Relaxed structures: Sr3Ga2O6

In Sr3Ga2O6, every Sr atom was replaced by Ba or Pb. Each began in the structure of Sr3Ga2O6, and the atoms and the lattice relaxed within its symmetry.

Sr3Ga2O6 (I4/mmm), relaxed in HSE06 (our DFT code):
{"group": "I4/mmm", "cell": {"a": 3.848, "c": 20.173}, "sites": [["Ga", "4e", 0, 0, 0.3958], ["O", "4e", 0, 0, 0.3035], ["O", "8g", 0, 0.5, 0.0844], ["Sr", "2a", 0, 0, 0], ["Sr", "4e", 0, 0, 0.1817]]}

Sr3Ga2O6 (I4/mmm), relaxed in LDA (our DFT code):
{"group": "I4/mmm", "cell": {"a": 3.799, "c": 19.799}, "sites": [["Ga", "4e", 0, 0, 0.3964], ["O", "4e", 0, 0, 0.3029], ["O", "8g", 0, 0.5, 0.0842], ["Sr", "2a", 0, 0, 0], ["Sr", "4e", 0, 0, 0.1816]]}

Ba3Ga2O6 (I4/mmm), unstable to distortion according to a learned potential, relaxed in HSE06 (our DFT code):
{"group": "I4/mmm", "cell": {"a": 3.954, "c": 21.633}, "sites": [["Ba", "2a", 0, 0, 0], ["Ba", "4e", 0, 0, 0.1817], ["Ga", "4e", 0, 0, 0.3944], ["O", "4e", 0, 0, 0.3082], ["O", "8g", 0, 0.5, 0.087]]}

Ba3Ga2O6 (I4/mmm), unstable to distortion according to a learned potential, relaxed in LDA (our DFT code):
{"group": "I4/mmm", "cell": {"a": 3.903, "c": 21.198}, "sites": [["Ba", "2a", 0, 0, 0], ["Ba", "4e", 0, 0, 0.1822], ["Ga", "4e", 0, 0, 0.3948], ["O", "4e", 0, 0, 0.3072], ["O", "8g", 0, 0.5, 0.0871]]}

Pb3Ga2O6 (I4/mmm), unstable to distortion according to a learned potential, relaxed in PBEsol (VASP):
{"group": "I4/mmm", "cell": {"a": 3.85, "c": 20.744}, "sites": [["Ga", "4e", 0, 0, 0.3951], ["O", "4e", 0, 0, 0.304], ["O", "8g", 0, 0.5, 0.0852], ["Pb", "2a", 0, 0, 0], ["Pb", "4e", 0, 0, 0.1842]]}

Pb3Ga2O6 (I4/mmm), unstable to distortion according to a learned potential, relaxed in r2SCAN (our DFT code):
{"group": "I4/mmm", "cell": {"a": 3.855, "c": 20.855}, "sites": [["Ga", "4e", 0, 0, 0.3954], ["O", "4e", 0, 0, 0.3051], ["O", "8g", 0, 0.5, 0.0857], ["Pb", "2a", 0, 0, 0], ["Pb", "4e", 0, 0, 0.1843]]}

Pb3Ga2O6 (I4/mmm), unstable to distortion according to a learned potential, relaxed in LDA (our DFT code):
{"group": "I4/mmm", "cell": {"a": 3.807, "c": 20.522}, "sites": [["Ga", "4e", 0, 0, 0.3953], ["O", "4e", 0, 0, 0.3041], ["O", "8g", 0, 0.5, 0.0854], ["Pb", "2a", 0, 0, 0], ["Pb", "4e", 0, 0, 0.1844]]}

Ba3Ga2O6 (I4/mmm), held on the lattice of Sr3Ga2O6, relaxed in HSE06 (our DFT code):
{"group": "I4/mmm", "cell": {"a": 3.848, "c": 20.173}, "sites": [["Ba", "2a", 0, 0, 0], ["Ba", "4e", 0, 0, 0.1829], ["Ga", "4e", 0, 0, 0.3966], ["O", "4e", 0, 0, 0.306], ["O", "8g", 0, 0.5, 0.0862]]}

Ba3Ga2O6 (I4/mmm), held on the lattice of Sr3Ga2O6, relaxed in PBEsol (VASP):
{"group": "I4/mmm", "cell": {"a": 3.849, "c": 20.086}, "sites": [["Ba", "2a", 0, 0, 0], ["Ba", "4e", 0, 0, 0.1827], ["Ga", "4e", 0, 0, 0.3971], ["O", "4e", 0, 0, 0.3056], ["O", "8g", 0, 0.5, 0.0861]]}

Ba3Ga2O6 (I4/mmm), held on the lattice of Sr3Ga2O6, relaxed in r2SCAN (our DFT code):
{"group": "I4/mmm", "cell": {"a": 3.851, "c": 20.17}, "sites": [["Ba", "2a", 0, 0, 0], ["Ba", "4e", 0, 0, 0.1832], ["Ga", "4e", 0, 0, 0.3972], ["O", "4e", 0, 0, 0.3065], ["O", "8g", 0, 0.5, 0.0864]]}

Ba3Ga2O6 (I4/mmm), held on the lattice of Sr3Ga2O6, relaxed in LDA (our DFT code):
{"group": "I4/mmm", "cell": {"a": 3.799, "c": 19.799}, "sites": [["Ba", "2a", 0, 0, 0], ["Ba", "4e", 0, 0, 0.1829], ["Ga", "4e", 0, 0, 0.3977], ["O", "4e", 0, 0, 0.3059], ["O", "8g", 0, 0.5, 0.0861]]}
